Relaxed structures: FeIr4

Biaxial strain was applied to FeIr4 in the (001) plane. Positive strain is tensile. Indices refer to the conventional cell of the ordered crystal (C2/m). On the cubic axes of the simpler crystal in which Fe and Ir aren't told apart, (001) is of the type {210}. The atoms and the rest of the lattice relaxed, so that the only stress is the imposed one.

FeIr4 (C2/m), -1% biaxial strain in the (001) plane, spin-polarized, relaxed in PBEsol:
{"group": "C2/m", "cell": {"a": 8.356, "b": 3.751, "c": 5.945, "beta": 134.3}, "sites": [["Fe", "2a", 0, 0, 0], ["Ir", "4i", 0.1017, 0.5, 0.8057], ["Ir", "4i", 0.2015, 0, 0.5996]]}

FeIr4 (C2/m), -2% biaxial strain in the (001) plane, spin-polarized, relaxed in PBEsol:
{"group": "C2/m", "cell": {"a": 8.272, "b": 3.713, "c": 5.928, "beta": 133.68}, "sites": [["Fe", "2a", 0, 0, 0], ["Ir", "4i", 0.1014, 0.5, 0.8068], ["Ir", "4i", 0.2017, 0, 0.6005]]}

FeIr4 (C2/m), -3% biaxial strain in the (001) plane, spin-polarized, relaxed in PBEsol:
{"group": "C2/m", "cell": {"a": 8.188, "b": 3.675, "c": 5.915, "beta": 133.06}, "sites": [["Fe", "2a", 0, 0, 0], ["Ir", "4i", 0.1013, 0.5, 0.8081], ["Ir", "4i", 0.2019, 0, 0.6014]]}

FeIr4 (C2/m), -3% biaxial strain in the (001) plane, other dimensions held, spin-polarized, relaxed in PBEsol:
{"group": "C2/m", "cell": {"a": 8.187, "b": 3.675, "c": 5.878, "beta": 134.05}, "sites": [["Fe", "2a", 0, 0, 0], ["Ir", "4i", 0.1017, 0.5, 0.8066], ["Ir", "4i", 0.203, 0, 0.6021]]}
